Relaxed structures: SiGe

One point defect at a time was put into SiGe: Ge-on-Si antisite (site 1 of 5); Si vacancy (site 4 of 5); Ge vacancy (site 2 of 5). The perfect cell has 30 atoms. Its lattice was held, and the atoms relaxed.

SiGe (P1), relaxed in r2SCAN (VASP):
30
Lattice="-1.5091 3.925 5.3315 1.5091 7.85 -5.3315 -10.188 -1.9625 -0.0005" pbc="T T T"
Si -4.921 5.887 -4.284
Ge -9.056 3.926 -3.948
Si -1.146 5.887 -3.211
Ge -5.296 3.924 -2.948
Ge -5.296 7.849 -2.948
Si -7.542 3.926 -2.085
Si -7.542 7.851 -2.085
Ge -1.529 3.924 -1.888
Ge -1.529 7.849 -1.888
Si -3.785 3.925 -1.081
Si -3.785 7.85 -1.081
Si -7.885 1.963 -0.8
Si -7.885 5.888 -0.801
Ge -10.15 1.964 0
Ge -10.15 5.889 0
Ge -10.15 9.814 0
Ge -4.161 1.962 0.25
Ge -4.161 5.887 0.25
Ge -4.161 9.812 0.25
Si -6.43 1.962 1.048
Si -6.43 5.887 1.048
Ge -10.565 0.001 1.383
Ge -10.565 3.926 1.383
Si -2.655 1.962 2.12
Si -2.655 5.887 2.12
Ge -6.805 3.924 2.383
Si -9.051 3.926 3.246
Ge -3.038 3.924 3.443
Si -5.294 3.925 4.251
Si -9.394 1.963 4.531

SiGe (P1), relaxed in PBEsol (GPAW):
30
Lattice="-1.5121 3.9342 5.3402 1.5121 7.8685 -5.3402 -10.2098 -1.9671 -0.0008" pbc="T T T"
Si -4.933 5.902 -4.292
Ge -9.074 3.934 -3.955
Si -1.149 5.902 -3.217
Ge -5.309 3.934 -2.954
Ge -5.309 7.868 -2.954
Si -7.559 3.935 -2.085
Si -7.559 7.869 -2.085
Ge -1.531 3.934 -1.89
Ge -1.531 7.868 -1.89
Si -3.793 3.934 -1.084
Si -3.793 7.868 -1.084
Si -7.9 1.967 -0.803
Si -7.9 5.901 -0.803
Ge -10.169 1.968 0
Ge -10.169 5.902 0
Ge -10.169 9.836 0
Ge -4.171 1.966 0.249
Ge -4.171 5.901 0.249
Ge -4.171 9.835 0.249
Si -6.445 1.967 1.048
Si -6.445 5.902 1.048
Ge -10.586 0 1.385
Ge -10.586 3.934 1.385
Si -2.661 1.967 2.123
Si -2.661 5.902 2.123
Ge -6.821 3.934 2.386
Si -9.071 3.935 3.256
Ge -3.043 3.934 3.45
Si -5.306 3.934 4.256
Si -9.412 1.967 4.537

A neutral Ge-on-Si antisite (site 1 of 5) in SiGe (P1), 30-atom cell, relaxed in r2SCAN (VASP):
30
Lattice="-1.5091 3.925 5.3315 1.5091 7.85 -5.3315 -10.188 -1.9625 -0.0005" pbc="T T T"
Si -4.923 5.887 -4.284
Ge -9.065 3.926 -3.951
Si -1.151 5.888 -3.21
Ge -5.296 7.854 -2.954
Ge -5.287 3.923 -2.945
Si -7.537 3.897 -2.106
Si -7.54 7.879 -2.107
Ge -1.528 3.925 -1.891
Ge -1.543 7.848 -1.893
Si -3.78 3.928 -1.078
Si -3.794 7.851 -1.082
Si -7.884 1.958 -0.801
Ge -7.884 5.888 -0.803
Ge -10.15 1.968 -0.005
Ge -10.188 5.885 0.007
Ge -10.149 9.814 0
Ge -4.157 1.964 0.249
Ge -4.147 5.888 0.254
Ge -4.164 9.811 0.253
Si -6.424 1.966 1.044
Si -6.402 5.884 1.072
Ge -10.57 0.006 1.375
Ge -10.566 3.92 1.39
Si -2.656 1.963 2.122
Si -2.651 5.884 2.128
Ge -6.798 3.921 2.391
Si -9.046 3.926 3.248
Ge -3.041 3.921 3.447
Si -5.293 3.922 4.258
Si -9.394 1.968 4.53

A neutral Ge-on-Si antisite (site 1 of 5) in SiGe (P1), 30-atom cell, relaxed in PBEsol (GPAW):
30
Lattice="-1.5121 3.9342 5.3402 1.5121 7.8685 -5.3402 -10.2098 -1.9671 -0.0008" pbc="T T T"
Si -4.936 5.901 -4.292
Ge -9.084 3.934 -3.959
Si -1.154 5.903 -3.216
Ge -5.299 3.933 -2.95
Ge -5.309 7.874 -2.962
Si -7.553 3.903 -2.108
Si -7.557 7.9 -2.109
Ge -1.529 3.936 -1.893
Ge -1.547 7.868 -1.895
Si -3.787 3.937 -1.08
Si -3.805 7.87 -1.085
Si -7.899 1.961 -0.803
Ge -7.901 5.9 -0.804
Ge -10.17 1.971 -0.005
Ge -10.21 5.898 0.006
Ge -10.168 9.836 0
Ge -4.167 1.969 0.247
Ge -4.157 5.901 0.254
Ge -4.175 9.833 0.253
Si -6.439 1.972 1.044
Si -6.415 5.898 1.075
Ge -10.592 0.005 1.376
Ge -10.587 3.929 1.392
Si -2.662 1.968 2.124
Si -2.656 5.898 2.132
Ge -6.814 3.93 2.395
Si -9.066 3.936 3.257
Ge -3.045 3.931 3.454
Si -5.304 3.93 4.265
Si -9.412 1.974 4.536

A neutral Si vacancy (site 4 of 5) in SiGe (P1), 30-atom cell, relaxed in r2SCAN (VASP):
29
Lattice="-1.5091 3.925 5.3315 1.5091 7.85 -5.3315 -10.188 -1.9625 -0.0005" pbc="T T T"
Si -4.822 5.856 -4.308
Ge 1.087 5.903 -3.92
Si -1.217 5.94 -3.21
Ge -5.305 3.916 -2.96
Ge -5.019 7.78 -2.812
Si -7.554 3.921 -2.065
Si -7.401 7.833 -2.054
Ge -1.527 3.95 -1.895
Ge -1.89 7.908 -1.891
Si -3.788 3.976 -1.098
Si -7.867 1.937 -0.76
Si -7.956 5.893 -0.805
Ge -0.118 7.878 -0.059
Ge -10.155 1.966 0.017
Ge -10.129 9.811 -0.006
Ge -4.075 9.664 0.149
Ge -4.126 1.985 0.249
Ge -4.209 5.968 0.179
Si -6.47 5.878 1.034
Si -6.378 1.92 1.1
Ge -10.492 -0.016 1.418
Ge -0.399 5.913 1.372
Si -2.644 1.962 2.138
Si -2.695 5.931 2.071
Ge -6.787 3.902 2.392
Si -9.051 3.928 3.242
Ge -3.037 3.944 3.421
Si -5.281 3.895 4.265
Si -9.355 1.96 4.54

A neutral Si vacancy (site 4 of 5) in SiGe (P1), 30-atom cell, relaxed in PBEsol (GPAW):
29
Lattice="-1.5121 3.9342 5.3402 1.5121 7.8685 -5.3402 -10.2098 -1.9671 -0.0008" pbc="T T T"
Si -4.793 5.854 -4.33
Ge 1.07 5.924 -3.91
Si -1.244 5.995 -3.193
Ge -5.316 3.915 -2.968
Ge -4.935 7.753 -2.748
Si -7.571 3.927 -2.061
Si -7.373 7.839 -2.06
Ge -1.536 3.968 -1.9
Ge -2.017 7.964 -1.859
Si -3.804 4.007 -1.088
Si -7.992 5.909 -0.804
Si -7.877 1.93 -0.744
Ge -0.158 7.908 -0.081
Ge -10.18 1.969 0.015
Ge -4.228 6.097 0.089
Ge -4.033 9.597 0.112
Ge -4.129 1.99 0.251
Si -6.48 5.883 1.021
Si -6.384 1.89 1.124
Ge -10.5 -0.023 1.439
Ge -0.416 5.934 1.378
Si -2.735 5.964 2.037
Si -2.645 1.961 2.152
Ge -6.79 3.9 2.394
Si -9.067 3.937 3.242
Ge -3.05 3.968 3.414
Si -5.294 3.886 4.288
Si -9.355 1.955 4.547
Ge -11.656 1.966 5.319
